Crystal record: Y3Pd2Hg4 (C2/m)

Y3Pd2Hg4 was built from Y3Pd2Zn4 (C2/m) by replacing Zn by Hg.

The geometry is from r2SCAN (VASP, 450 eV cutoff) under symmetry constraints. Values from PBEsol (VASP) and the machine-learned potential PET-OMAD-S follow a separate relaxation.

Computing times, on virtual CPUs of a shared Intel Xeon server
Method | k-points | One run
r2SCAN (VASP) | 8×8×4 | not given
r2SCAN (GPAW) | 8×8×4 | 12 min on 8 CPUs
PBEsol (VASP) | 8×8×4 | not given
MS-B86bl (VASP) | 8×8×4 | not given
PET-OMAD-S | n/a | under 1 s on 1 CPU
One run is the wall time to compute the 9-atom cell from scratch, at fixed geometry with those k-points, plus any analysis of its bands, orbitals and charges, which differs between methods.

The density of states is a broadened average over interpolated bands, and can be 20% or more from the value at the Fermi level itself.

The crystal is monoclinic, C2/m (No. 12), with a = 11.269 Å, b = 4.648 Å, c = 8.976 Å, β = 120.4°. Its sites are Hg 4i (0.0326, 0, 0.367), 4i (0.7098, 0, 0.051); Y 2a (0, 0, 0), 4i (0.3176, 0, 0.361); Pd 4i (0.6004, 0, 0.264).

At 0 K, PET-OMAD-S finds no imaginary vibration in a supercell of 72 atoms.

Formation energy (eV/atom): r2SCAN gives −0.638, PBEsol gives −0.646, PET-OMAD-S gives −0.654
Volume per atom (Å³): r2SCAN gives 22.53, PBEsol gives 21.70, PET-OMAD-S gives 21.59
Bulk modulus (GPa): PET-OMAD-S gives 81
Density of states at E_F (states/eV per atom): r2SCAN gives 0.48, PBEsol gives 0.49

It has no band gap in r2SCAN.